Relaxed structures: Si3N4

The crystal structure of Si3N4 at 1.5 GPa was changed from P31c to P63, I-43d or Fd-3m. The composition was held, and the atoms and the lattice relaxed at 1.5 GPa within each structure's symmetry.

Si3N4 (P31c), at 1.5 GPa, relaxed in PBE (Quantum ESPRESSO):
{"group": "P31c", "cell": {"a": 7.796, "c": 5.651}, "sites": [["N", "2a", 0, 0, 0.4893], ["N", "2b", "1/3", "2/3", 0.64], ["N", "6c", 0.0038, 0.685, 0.7349], ["N", "6c", 0.0455, 0.3899, 0.9691], ["Si", "6c", 0.0824, 0.512, 0.6963], ["Si", "6c", 0.0861, 0.8326, 0.9886]]}

Si3N4 (P63/m), at 1.5 GPa, relaxed in PBE (Quantum ESPRESSO):
{"group": "P6_3/m", "cell": {"a": 7.648, "c": 2.921}, "sites": [["N", "2d", "1/3", "2/3", 0.75], ["N", "6h", 0.0305, 0.3299, 0.25], ["Si", "6h", 0.1746, 0.4061, 0.75]]}

Si3N4 (I-43d), at 1.5 GPa, relaxed in PBE (Quantum ESPRESSO):
{"group": "I-43d", "cell": {"a": 6.479}, "sites": [["N", "16c", 0.0312, 0.4688, 0.5312], ["Si", "12a", 0, 0.25, 0.375]]}

Si3N4 (Fd-3m), at 1.5 GPa, relaxed in PBE (Quantum ESPRESSO):
{"group": "Fd-3m", "origin": 2, "cell": {"a": 7.777}, "sites": [["N", "32e", 0.0074, 0.0074, 0.2426], ["Si", "8b", 0.125, 0.125, 0.625], ["Si", "16c", 0, 0, 0]]}
